Crystal record: HfZr2Ti5N4 (Amm2)

This crystal was modelled from Zr3Ti5N4 (Amm2; itself made from Ti2N by substitution) by replacing 33.3% of the Zr by Hf in an ordered pattern.

How was it computed?
Structure relaxed by PBEsol in the program Quantum ESPRESSO. Also run on that structure: r2SCAN (VASP). Relaxed separately: the machine-learned potential PET-OMat-S.

Computing times, on virtual CPUs of a shared server
Method | k-points | One run
PBEsol (Quantum ESPRESSO) | 6×7×7 | 2.8 min on 8 CPUs
r2SCAN (VASP) | 6×7×7 | not given
PET-OMat-S | n/a | under 1 s on 1 CPU
One run is the wall time to compute the 12-atom cell from scratch, at fixed geometry with those k-points, plus any analysis of its bands, orbitals and charges, which differs between methods.

The density of states is a broadened average over interpolated bands, and can be 20% or more from the value at the Fermi level itself.

Where are the atoms?
data_HfZr2Ti5N4
_symmetry_space_group_name_H-M 'Amm2'
_symmetry_Int_Tables_number 38
_cell_length_a 6.208
_cell_length_b 6.945
_cell_length_c 7.422
_cell_angle_alpha 90
_cell_angle_beta 90
_cell_angle_gamma 90
loop_
_atom_site_label
_atom_site_fract_x
_atom_site_fract_y
_atom_site_fract_z
N1 0.2553 0 0.4943
N2 0 0 0.9948
N3 0.5 0 0.0135
Ti1 0.2532 0.1999 0
Ti2 0.5 0 0.2986
Hf1 0 0 0.704
Zr1 0 0 0.2897
Zr2 0.5 0 0.7106

What does the calculation predict?
Property | Method and value
Formation energy (eV/atom) | PBEsol gives −1.425, PET-OMat-S gives −1.308
Volume per atom (Å³) | PBEsol gives 13.33, PET-OMat-S gives 13.78
Bulk modulus (GPa) | PET-OMat-S gives 185
Density of states within 0.4 eV of E_F (states/eV per atom) | PBEsol gives 0.52, r2SCAN gives 0.46

It has no band gap in PBEsol.

What is known of its stability?
At 0 K, PET-OMat-S finds no imaginary vibration in a supercell of 48 atoms.